LaY3Si4 (Cm)

LaY3Si4 was built from LaSi (Cmcm) by replacing 75% of the La by Y in an ordered pattern, then rearranging the La and Y atoms into a pattern of space group Cm.

How was it computed?
Our DFT code relaxed the cell in r2SCAN, with our DFT code's soft PAW datasets, plane waves to 500 eV, Gaussian smearing of 0.1 eV. That geometry also served for the hybrid HSE06 (our DFT code). A copy was also relaxed with PBEsol (our DFT code).

Computing times, on virtual CPUs of a shared AMD EPYC server
Method | k-points | One run
r2SCAN (our DFT code) | 6×5×5 | 3.7 min on 1 CPU
r2SCAN (VASP) | 6×5×5 | not given
PBEsol (our DFT code) | 6×5×5 | 2.4 min on 1 CPU
MS0 (VASP) | 6×5×5 | not given
r2SCAN+D3(BJ) (our DFT code) | 6×5×5 | 94 s on 2 CPUs
HSE06 (our DFT code) | 6×5×5 | 3.6 min on 8 CPUs
One run is the wall time to compute the 16-atom cell from scratch, at fixed geometry with those k-points, plus any analysis of its bands, orbitals and charges, which differs between methods.

HSE06 tends to make a metal's bands too wide and its moments too large, so a GGA is often nearer to measurement. The density of states is a broadened average over interpolated bands, and can be 20% or more from the value at the Fermi level itself.

Where are the atoms?
data_LaY3Si4
_symmetry_space_group_name_H-M 'Cm'
_symmetry_Int_Tables_number 8
_cell_length_a 8.753
_cell_length_b 12.857
_cell_length_c 6.858
_cell_angle_alpha 90
_cell_angle_beta 108.88
_cell_angle_gamma 90
loop_
_atom_site_label
_atom_site_fract_x
_atom_site_fract_y
_atom_site_fract_z
Si1 0.3281 0.4004 0.8051
Si2 0.3298 0.0975 0.8101
Si3 0.4266 0.3408 0.1822
Si4 0.4217 0.1529 0.1916
La1 0.6574 0 0.1099
Y1 0.1498 0 0.0925
Y2 0.1024 0.2513 0.8999
La2 0.0124 0 0.5431
Y3 0.5136 0 0.5549
Y4 0.2389 0.2483 0.4452

What does the calculation predict?
Property | Method and value
Formation energy (eV/atom) | r2SCAN gives −0.844, PBEsol gives −0.851
Volume per atom (Å³) | r2SCAN gives 22.82, PBEsol gives 22.02
Density of states within 0.4 eV of E_F (states/eV per atom) | r2SCAN gives 0.57, HSE06 gives 0.50, PBEsol gives 0.61

It has no band gap in r2SCAN. It has none in HSE06 either.

What is known of its stability?
At 0 K, the machine-learned potential PET-OMAD-S finds no imaginary vibration in a supercell of 32 atoms. In r2SCAN another ordering, of space group Amm2, lies 13 meV/atom lower.